Computed properties of CoNi7 (Fm-3m)

This crystal was modelled from Ni (Fm-3m) by replacing 12.5% of the Ni by Co in an ordered pattern.

The geometry is from PBEsol (VASP, 450 eV cutoff) under symmetry constraints. Single-point runs followed with r2SCAN (GPAW) and MS0 (VASP). Values from the machine-learned potential PET-OMat-S follow a separate relaxation.

Computing times, on virtual CPUs of a shared Intel Xeon server
Method | k-points | One run
PBEsol (VASP) | 9×9×9 | not given
r2SCAN (GPAW) | 9×9×9 | 9.7 min on 8 CPUs
MS0 (VASP) | 9×9×9 | not given
RPA@PBEsol (VASP) | n/a | not given
PET-OMat-S | n/a | under 1 s on 1 CPU
PBEsol+DMFT (w2dynamics) | 12×12×12 | not given
One run is the wall time to compute the 8-atom cell from scratch, at fixed geometry with those k-points, plus any analysis of its bands, orbitals and charges, which differs between methods. The RPA's time for a cell covers about twenty starts of its program, on the primitive cell and several k-meshes, which count as one run. DMFT's k-points and times are for primitive cells, which can have fewer atoms, and one run covers its bands and all the iterations of its loop.

MS0 is the first meta-GGA “made simple”. The density of states is a broadened average over interpolated bands, and can be 20% or more from the value at the Fermi level itself. Bulk CoNi7 was computed with parallel spins. At its relaxed geometry under PBEsol, one antiparallel start ends about 50 meV per magnetic atom higher, and no other order was tried.

{"space_group": "Fm-3m (No. 225)", "abc_angstrom": [6.923, 6.923, 6.923], "angles": [90, 90, 90], "sites": [["Co", "4a", 0, 0, 0], ["Ni", "24d", 0, 0.25, 0.25], ["Ni", "4b", 0, 0, 0.5]]}

Property | Method and value
Formation energy (eV/atom) | PBEsol gives 0.007, PET-OMat-S gives 0.005
Spin moment per atom (μB) | PBEsol gives 0.74, r2SCAN gives 0.89, MS0 gives 0.87
Volume per atom (Å³) | PBEsol gives 10.37, PET-OMat-S gives 10.77
Bulk modulus (GPa) | PET-OMat-S gives 195
Density of states within 0.4 eV of E_F (states/eV per atom) | PBEsol gives 1.43, r2SCAN gives 1.00, MS0 gives 0.48

It has no band gap in PBEsol, and the states at the Fermi level are mainly Ni d. Dynamical mean-field theory (PBEsol+DMFT in w2dynamics; U = 7.3 eV and J = 0.88 eV on Co d; U = 8.5 eV and J = 0.93 eV on Ni d) describes the paramagnet at 600 K. Such results depend on U and J. The paramagnet is a metal whose quasiparticles are damped, so its mass enhancement is rough. It has a mass enhancement of 2.5 and unscreened d moments of up to 1.3 μB.

At 0 K, PET-OMat-S finds no imaginary vibration in a supercell of 64 atoms. Its PBEsol energy of mixing from Ni and Co in the Fm-3m structure is +5 meV/atom. The RPA's numerical error is about 5 meV per atom in a crystal with a clear gap and 15 in one without (40 in a magnetic metal), or at times three times that, so it doesn't resolve smaller differences. Its formation energies count from magnetic elements whose own energies can be 0.1 to 0.2 eV per atom off. In RPA@PBEsol (VASP), at the PBEsol geometry and so with some strain energy, this crystal's formation energy from the elements is 0.014 eV/atom, and its energy of mixing from Ni and Co in the Fm-3m structure is 6.1 meV/atom.